Relaxed structures: Rb2CaMgSb2

A uniaxial stress strained Rb2CaMgSb2 along [001]. Positive strain is tensile. The atoms and the rest of the lattice relaxed, so that the only stress is the imposed one.

Rb2CaMgSb2 (P-4m2), relaxed in HSE06 (VASP):
{"group": "P-4m2", "cell": {"a": 5.119, "c": 8.597}, "sites": [["Ca", "1a", 0, 0, 0], ["Mg", "1b", 0.5, 0.5, 0], ["Rb", "2g", 0, 0.5, 0.357], ["Sb", "2g", 0, 0.5, 0.804]]}

Rb2CaMgSb2 (P-4m2), relaxed in PBEsol (VASP):
{"group": "P-4m2", "cell": {"a": 5.065, "c": 8.487}, "sites": [["Ca", "1a", 0, 0, 0], ["Mg", "1b", 0.5, 0.5, 0], ["Rb", "2g", 0, 0.5, 0.3568], ["Sb", "2g", 0, 0.5, 0.8015]]}

Rb2CaMgSb2 (P-4m2), relaxed in SCAN0 (VASP):
{"group": "P-4m2", "cell": {"a": 5.097, "c": 8.537}, "sites": [["Ca", "1a", 0, 0, 0], ["Mg", "1b", 0.5, 0.5, 0], ["Rb", "2g", 0, 0.5, 0.3581], ["Sb", "2g", 0, 0.5, 0.8036]]}

Rb2CaMgSb2 (P-4m2), -1% uniaxial strain along [001], relaxed in HSE06 (VASP):
{"group": "P-4m2", "cell": {"a": 5.131, "c": 8.511}, "sites": [["Ca", "1a", 0, 0, 0], ["Mg", "1b", 0.5, 0.5, 0], ["Rb", "2g", 0, 0.5, 0.3572], ["Sb", "2g", 0, 0.5, 0.8038]]}

Rb2CaMgSb2 (P-4m2), -1% uniaxial strain along [001], relaxed in PBEsol (VASP):
{"group": "P-4m2", "cell": {"a": 5.078, "c": 8.402}, "sites": [["Ca", "1a", 0, 0, 0], ["Mg", "1b", 0.5, 0.5, 0], ["Rb", "2g", 0, 0.5, 0.3568], ["Sb", "2g", 0, 0.5, 0.8013]]}

Rb2CaMgSb2 (P-4m2), -1% uniaxial strain along [001], relaxed in r2SCAN (VASP):
{"group": "P-4m2", "cell": {"a": 5.137, "c": 8.494}, "sites": [["Ca", "1a", 0, 0, 0], ["Mg", "1b", 0.5, 0.5, 0], ["Rb", "2g", 0, 0.5, 0.3578], ["Sb", "2g", 0, 0.5, 0.8039]]}

Rb2CaMgSb2 (P-4m2), -1% uniaxial strain along [001], relaxed in SCAN0 (VASP):
{"group": "P-4m2", "cell": {"a": 5.11, "c": 8.451}, "sites": [["Ca", "1a", 0, 0, 0], ["Mg", "1b", 0.5, 0.5, 0], ["Rb", "2g", 0, 0.5, 0.3581], ["Sb", "2g", 0, 0.5, 0.8034]]}

Rb2CaMgSb2 (P-4m2), -0.5% uniaxial strain along [001], relaxed in HSE06 (VASP):
{"group": "P-4m2", "cell": {"a": 5.125, "c": 8.554}, "sites": [["Ca", "1a", 0, 0, 0], ["Mg", "1b", 0.5, 0.5, 0], ["Rb", "2g", 0, 0.5, 0.3571], ["Sb", "2g", 0, 0.5, 0.8039]]}

Rb2CaMgSb2 (P-4m2), -0.5% uniaxial strain along [001], relaxed in PBEsol (VASP):
{"group": "P-4m2", "cell": {"a": 5.071, "c": 8.445}, "sites": [["Ca", "1a", 0, 0, 0], ["Mg", "1b", 0.5, 0.5, 0], ["Rb", "2g", 0, 0.5, 0.3568], ["Sb", "2g", 0, 0.5, 0.8014]]}

Rb2CaMgSb2 (P-4m2), -0.5% uniaxial strain along [001], relaxed in r2SCAN (VASP):
{"group": "P-4m2", "cell": {"a": 5.13, "c": 8.537}, "sites": [["Ca", "1a", 0, 0, 0], ["Mg", "1b", 0.5, 0.5, 0], ["Rb", "2g", 0, 0.5, 0.3578], ["Sb", "2g", 0, 0.5, 0.804]]}

Rb2CaMgSb2 (P-4m2), -0.5% uniaxial strain along [001], relaxed in SCAN0 (VASP):
{"group": "P-4m2", "cell": {"a": 5.103, "c": 8.494}, "sites": [["Ca", "1a", 0, 0, 0], ["Mg", "1b", 0.5, 0.5, 0], ["Rb", "2g", 0, 0.5, 0.3582], ["Sb", "2g", 0, 0.5, 0.8035]]}

Rb2CaMgSb2 (P-4m2), +0.5% uniaxial strain along [001], relaxed in HSE06 (VASP):
{"group": "P-4m2", "cell": {"a": 5.112, "c": 8.64}, "sites": [["Ca", "1a", 0, 0, 0], ["Mg", "1b", 0.5, 0.5, 0], ["Rb", "2g", 0, 0.5, 0.3567], ["Sb", "2g", 0, 0.5, 0.8043]]}

Rb2CaMgSb2 (P-4m2), +0.5% uniaxial strain along [001], relaxed in PBEsol (VASP):
{"group": "P-4m2", "cell": {"a": 5.059, "c": 8.53}, "sites": [["Ca", "1a", 0, 0, 0], ["Mg", "1b", 0.5, 0.5, 0], ["Rb", "2g", 0, 0.5, 0.3567], ["Sb", "2g", 0, 0.5, 0.8016]]}

Rb2CaMgSb2 (P-4m2), +0.5% uniaxial strain along [001], relaxed in r2SCAN (VASP):
{"group": "P-4m2", "cell": {"a": 5.118, "c": 8.622}, "sites": [["Ca", "1a", 0, 0, 0], ["Mg", "1b", 0.5, 0.5, 0], ["Rb", "2g", 0, 0.5, 0.3577], ["Sb", "2g", 0, 0.5, 0.8043]]}

Rb2CaMgSb2 (P-4m2), +0.5% uniaxial strain along [001], relaxed in SCAN0 (VASP):
{"group": "P-4m2", "cell": {"a": 5.09, "c": 8.579}, "sites": [["Ca", "1a", 0, 0, 0], ["Mg", "1b", 0.5, 0.5, 0], ["Rb", "2g", 0, 0.5, 0.358], ["Sb", "2g", 0, 0.5, 0.8038]]}

Rb2CaMgSb2 (P-4m2), +1% uniaxial strain along [001], relaxed in HSE06 (VASP):
{"group": "P-4m2", "cell": {"a": 5.106, "c": 8.683}, "sites": [["Ca", "1a", 0, 0, 0], ["Mg", "1b", 0.5, 0.5, 0], ["Rb", "2g", 0, 0.5, 0.3565], ["Sb", "2g", 0, 0.5, 0.8045]]}

Rb2CaMgSb2 (P-4m2), +1% uniaxial strain along [001], relaxed in PBEsol (VASP):
{"group": "P-4m2", "cell": {"a": 5.053, "c": 8.572}, "sites": [["Ca", "1a", 0, 0, 0], ["Mg", "1b", 0.5, 0.5, 0], ["Rb", "2g", 0, 0.5, 0.3566], ["Sb", "2g", 0, 0.5, 0.8018]]}

Rb2CaMgSb2 (P-4m2), +1% uniaxial strain along [001], relaxed in r2SCAN (VASP):
{"group": "P-4m2", "cell": {"a": 5.112, "c": 8.665}, "sites": [["Ca", "1a", 0, 0, 0], ["Mg", "1b", 0.5, 0.5, 0], ["Rb", "2g", 0, 0.5, 0.3575], ["Sb", "2g", 0, 0.5, 0.8045]]}

Rb2CaMgSb2 (P-4m2), +1% uniaxial strain along [001], relaxed in SCAN0 (VASP):
{"group": "P-4m2", "cell": {"a": 5.084, "c": 8.622}, "sites": [["Ca", "1a", 0, 0, 0], ["Mg", "1b", 0.5, 0.5, 0], ["Rb", "2g", 0, 0.5, 0.3579], ["Sb", "2g", 0, 0.5, 0.804]]}

Rb2CaMgSb2 (P-4m2), +1% uniaxial strain along [001], other dimensions held, relaxed in HSE06 (VASP):
{"group": "P-4m2", "cell": {"a": 5.118, "c": 8.683}, "sites": [["Ca", "1a", 0, 0, 0], ["Mg", "1b", 0.5, 0.5, 0], ["Rb", "2g", 0, 0.5, 0.3562], ["Sb", "2g", 0, 0.5, 0.8049]]}

Rb2CaMgSb2 (P-4m2), +1% uniaxial strain along [001], other dimensions held, relaxed in PBEsol (VASP):
{"group": "P-4m2", "cell": {"a": 5.065, "c": 8.572}, "sites": [["Ca", "1a", 0, 0, 0], ["Mg", "1b", 0.5, 0.5, 0], ["Rb", "2g", 0, 0.5, 0.3563], ["Sb", "2g", 0, 0.5, 0.8023]]}

Rb2CaMgSb2 (P-4m2), +1% uniaxial strain along [001], other dimensions held, relaxed in r2SCAN (VASP):
{"group": "P-4m2", "cell": {"a": 5.124, "c": 8.665}, "sites": [["Ca", "1a", 0, 0, 0], ["Mg", "1b", 0.5, 0.5, 0], ["Rb", "2g", 0, 0.5, 0.3572], ["Sb", "2g", 0, 0.5, 0.8049]]}

Rb2CaMgSb2 (P-4m2), +1% uniaxial strain along [001], other dimensions held, relaxed in SCAN0 (VASP):
{"group": "P-4m2", "cell": {"a": 5.097, "c": 8.622}, "sites": [["Ca", "1a", 0, 0, 0], ["Mg", "1b", 0.5, 0.5, 0], ["Rb", "2g", 0, 0.5, 0.3577], ["Sb", "2g", 0, 0.5, 0.8044]]}
